Computed properties of Pt2STe2Se (P3m1)

Pt2STe2Se was derived from Pt2SSe3 (P3m1; itself made from PtSe2 by substitution) by replacing 66.7% of the Se by Te in an ordered pattern.

How was it computed?
The geometry is from PBE+D3(BJ) (GPAW, 500 eV cutoff) under symmetry constraints.

Computing times, on virtual CPUs of a shared server
Method | k-points | One run
PBE+D3(BJ) (GPAW) | 11×11×4 | 2.3 min on 2 CPUs
r2SCAN+rVV10 (VASP) | 11×11×4 | not given
One run is the wall time to compute the 6-atom cell from scratch, at fixed geometry with those k-points, plus any analysis of its bands, orbitals and charges, which differs between methods.

The density of states is a broadened average over interpolated bands, and can be 20% or more from the value at the Fermi level itself. The formation energy's elemental references include the S8 molecule.

Where are the atoms?
Trigonal, P3m1 (No. 156), with a = 3.879 Å, c = 9.595 Å
S 1a (0, 0, 0.868)
Se 1a (0, 0, 0.367)
Te 1c (2/3, 1/3, 0.132), 1c (2/3, 1/3, 0.646)
Pt 1b (1/3, 2/3, 0.987), 1b (1/3, 2/3, 0.500)

What does the calculation predict?
Property | PBE+D3(BJ)
Formation energy (eV/atom) | −0.388
Volume per atom (Å³) | 20.84
Density of states within 0.4 eV of E_F (states/eV per atom) | 0.30

It has no band gap in PBE+D3(BJ), and the states at the Fermi level are mainly Pt d and Te p.

What is known of its stability?
Its PBE+D3(BJ) energy of mixing from Pt2SSe3 and Pt2STe3 in the P3m1 structure is −8 meV/atom.